Relaxed structures: Y4Rh4PbSi3

In Y4Rh4PbSi3, every Y atom was replaced by Li, Mg, Sr or La. Each began in the structure of Y4Rh4PbSi3, and the atoms and the lattice relaxed within its symmetry.

Y4Rh4PbSi3 (I4mm), relaxed in HSE06:
{"group": "I4mm", "cell": {"a": 5.835, "c": 14.002}, "sites": [["Pb", "2a", 0, 0, 0.1277], ["Rh", "8c", 0.2465, 0.2465, 0.7553], ["Si", "2a", 0, 0, 0.6579], ["Si", "4b", 0, 0.5, 0.3505], ["Y", "2a", 0, 0, 0.4094], ["Y", "2a", 0, 0, 0.9023], ["Y", "4b", 0, 0.5, 0.0904]]}

Li4Rh4PbSi3 (I4mm), relaxed in PBEsol:
{"group": "I4mm", "cell": {"a": 5.685, "c": 12.404}, "sites": [["Li", "2a", 0, 0, 0.4219], ["Li", "2a", 0, 0, 0.8985], ["Li", "4b", 0, 0.5, 0.0874], ["Pb", "2a", 0, 0, 0.1125], ["Rh", "8c", 0.2488, 0.2488, 0.7569], ["Si", "2a", 0, 0, 0.6566], ["Si", "4b", 0, 0.5, 0.3539]]}

Li4Rh4PbSi3 (I4mm), relaxed in r2SCAN+SOC:
{"group": "I4mm", "cell": {"a": 5.724, "c": 12.486}, "sites": [["Li", "2a", 0, 0, 0.4219], ["Li", "2a", 0, 0, 0.8998], ["Li", "4b", 0, 0.5, 0.0867], ["Pb", "2a", 0, 0, 0.1146], ["Rh", "8c", 0.2483, 0.2483, 0.757], ["Si", "2a", 0, 0, 0.6579], ["Si", "4b", 0, 0.5, 0.3521]]}

Mg4Rh4PbSi3 (I4mm), relaxed in PBEsol:
{"group": "I4mm", "cell": {"a": 5.728, "c": 12.541}, "sites": [["Mg", "2a", 0, 0, 0.4213], ["Mg", "2a", 0, 0, 0.8918], ["Mg", "4b", 0, 0.5, 0.0901], ["Pb", "2a", 0, 0, 0.1062], ["Rh", "8c", 0.2483, 0.2483, 0.2564], ["Si", "2a", 0, 0, 0.6532], ["Si", "4b", 0, 0.5, 0.3608]]}

Mg4Rh4PbSi3 (I4mm), relaxed in r2SCAN+SOC:
{"group": "I4mm", "cell": {"a": 5.756, "c": 12.53}, "sites": [["Mg", "2a", 0, 0, 0.4202], ["Mg", "2a", 0, 0, 0.8905], ["Mg", "4b", 0, 0.5, 0.0915], ["Pb", "2a", 0, 0, 0.1052], ["Rh", "8c", 0.2484, 0.2484, 0.2565], ["Si", "2a", 0, 0, 0.6534], ["Si", "4b", 0, 0.5, 0.3609]]}

Sr4Rh4PbSi3 (I4mm), relaxed in PBEsol:
{"group": "I4mm", "cell": {"a": 5.909, "c": 16.384}, "sites": [["Pb", "2a", 0, 0, 0.152], ["Rh", "8c", 0.2464, 0.2464, 0.7554], ["Si", "2a", 0, 0, 0.6827], ["Si", "4b", 0, 0.5, 0.3254], ["Sr", "2a", 0, 0, 0.4058], ["Sr", "2a", 0, 0, 0.9061], ["Sr", "4b", 0, 0.5, 0.0905]]}

Sr4Rh4PbSi3 (I4mm), relaxed in r2SCAN+SOC:
{"group": "I4mm", "cell": {"a": 5.913, "c": 17.558}, "sites": [["Pb", "2a", 0, 0, 0.1595], ["Rh", "8c", 0.2458, 0.2458, 0.7552], ["Si", "2a", 0, 0, 0.6878], ["Si", "4b", 0, 0.5, 0.3196], ["Sr", "2a", 0, 0, 0.4012], ["Sr", "2a", 0, 0, 0.902], ["Sr", "4b", 0, 0.5, 0.0946]]}

La4Rh4PbSi3 (I4mm), relaxed in PBEsol:
{"group": "I4mm", "cell": {"a": 5.946, "c": 14.678}, "sites": [["La", "2a", 0, 0, 0.4094], ["La", "2a", 0, 0, 0.9073], ["La", "4b", 0, 0.5, 0.0864], ["Pb", "2a", 0, 0, 0.1419], ["Rh", "8c", 0.2439, 0.2439, 0.756], ["Si", "2a", 0, 0, 0.6644], ["Si", "4b", 0, 0.5, 0.3401]]}

La4Rh4PbSi3 (I4mm), relaxed in r2SCAN+SOC:
{"group": "I4mm", "cell": {"a": 6.029, "c": 14.874}, "sites": [["La", "2a", 0, 0, 0.4051], ["La", "2a", 0, 0, 0.9045], ["La", "4b", 0, 0.5, 0.0912], ["Pb", "2a", 0, 0, 0.1413], ["Rh", "8c", 0.2434, 0.2434, 0.7559], ["Si", "2a", 0, 0, 0.6666], ["Si", "4b", 0, 0.5, 0.3382]]}

La4Rh4PbSi3 (I4mm), relaxed in HSE06:
{"group": "I4mm", "cell": {"a": 5.907, "c": 15.754}, "sites": [["La", "2a", 0, 0, 0.4017], ["La", "2a", 0, 0, 0.902], ["La", "4b", 0, 0.5, 0.0935], ["Pb", "2a", 0, 0, 0.1478], ["Rh", "8c", 0.2443, 0.2443, 0.7552], ["Si", "2a", 0, 0, 0.6717], ["Si", "4b", 0, 0.5, 0.3344]]}

La4Rh4PbSi3 (I4mm), held on the lattice of Y4Rh4PbSi3, relaxed in r2SCAN:
{"group": "I4mm", "cell": {"a": 5.88, "c": 13.824}, "sites": [["La", "2a", 0, 0, 0.4193], ["La", "2a", 0, 0, 0.9104], ["La", "4b", 0, 0.5, 0.0794], ["Pb", "2a", 0, 0, 0.1395], ["Rh", "8c", 0.2438, 0.2438, 0.7564], ["Si", "2a", 0, 0, 0.6586], ["Si", "4b", 0, 0.5, 0.3439]]}

La4Rh4PbSi3 (I4mm), held on the lattice of Y4Rh4PbSi3, relaxed in PBEsol:
{"group": "I4mm", "cell": {"a": 5.824, "c": 13.711}, "sites": [["La", "2a", 0, 0, 0.4211], ["La", "2a", 0, 0, 0.9113], ["La", "4b", 0, 0.5, 0.0779], ["Pb", "2a", 0, 0, 0.1388], ["Rh", "8c", 0.2442, 0.2442, 0.7562], ["Si", "2a", 0, 0, 0.6573], ["Si", "4b", 0, 0.5, 0.3454]]}

La4Rh4PbSi3 (I4mm), held on the lattice of Y4Rh4PbSi3, relaxed in r2SCAN+SOC:
{"group": "I4mm", "cell": {"a": 5.879, "c": 13.809}, "sites": [["La", "2a", 0, 0, 0.4193], ["La", "2a", 0, 0, 0.9103], ["La", "4b", 0, 0.5, 0.0798], ["Pb", "2a", 0, 0, 0.1389], ["Rh", "8c", 0.244, 0.244, 0.7563], ["Si", "2a", 0, 0, 0.6584], ["Si", "4b", 0, 0.5, 0.344]]}
